Computed properties of Cu2HgPbSSe3 (Cm)

Cu2HgPbSSe3 was built from Cu2HgGeSSe3 (Cm) by replacing Ge by Pb.

We optimised the atoms and lattice with plane-wave r2SCAN in our DFT code, keeping the symmetry. For comparison we relaxed it with PBEsol (our DFT code) and the machine-learned potential PET-MAD-S 1.6.

Computing times, on virtual CPUs of a shared AMD EPYC server
Method | k-points | One run
r2SCAN (our DFT code) | 7×7×7 | 4 min on 1 CPU
PBEsol (our DFT code) | 7×7×7 | 2.7 min on 1 CPU
OFR2 (VASP) | 7×7×7 | not given
r2SCAN+SOC (our DFT code) | 7×7×7 | 3.2 min on 4 CPUs
HSE06 (our DFT code) | 7×7×7 | 1.9 min on 12 CPUs
PET-MAD-S 1.6 | n/a | under 1 s on 1 CPU
One run is the wall time to compute the 8-atom cell from scratch, at fixed geometry with those k-points, plus any analysis of its bands, orbitals and charges, which differs between methods.

The formation energy's elemental references include the S8 molecule. The density of states is a broadened average over interpolated bands, and can be 20% or more from the value at the Fermi level itself.

data_Cu2HgPbSSe3
_symmetry_space_group_name_H-M 'Cm'
_symmetry_Int_Tables_number 8
_cell_length_a 8.255
_cell_length_b 8.237
_cell_length_c 7.116
_cell_angle_alpha 90
_cell_angle_beta 125.35
_cell_angle_gamma 90
loop_
_atom_site_label
_atom_site_fract_x
_atom_site_fract_y
_atom_site_fract_z
S1 0.8955 0 0.8014
Cu1 0.4995 0.2634 0.0011
Pb1 0.9997 0 0.5145
Se1 0.4044 0 0.8086
Se2 0.3573 0.245 0.2167
Hg1 0.5117 0 0.5196

Property | r2SCAN | PBEsol | PET-MAD-S 1.6
Formation energy (eV/atom) | −0.283 | −0.198 | −0.276
Volume per atom (Å³) | 24.67 | 24.06 | 24.71
Bulk modulus (GPa) | n/a | 61 | 57
Density of states at E_F (states/eV per atom) | 0.25 | 0.30 | n/a
Shear modulus (GPa) | n/a | 18 | 16
Debye temperature from elasticity (K) | n/a | 186 | 179
Highest phonon at Γ (cm⁻¹) | 271 | 288 | 275

It has no band gap in r2SCAN, and the states at the Fermi level are mainly Se p and Cu d.

At 0 K, r2SCAN finds no imaginary vibration at the zone centre.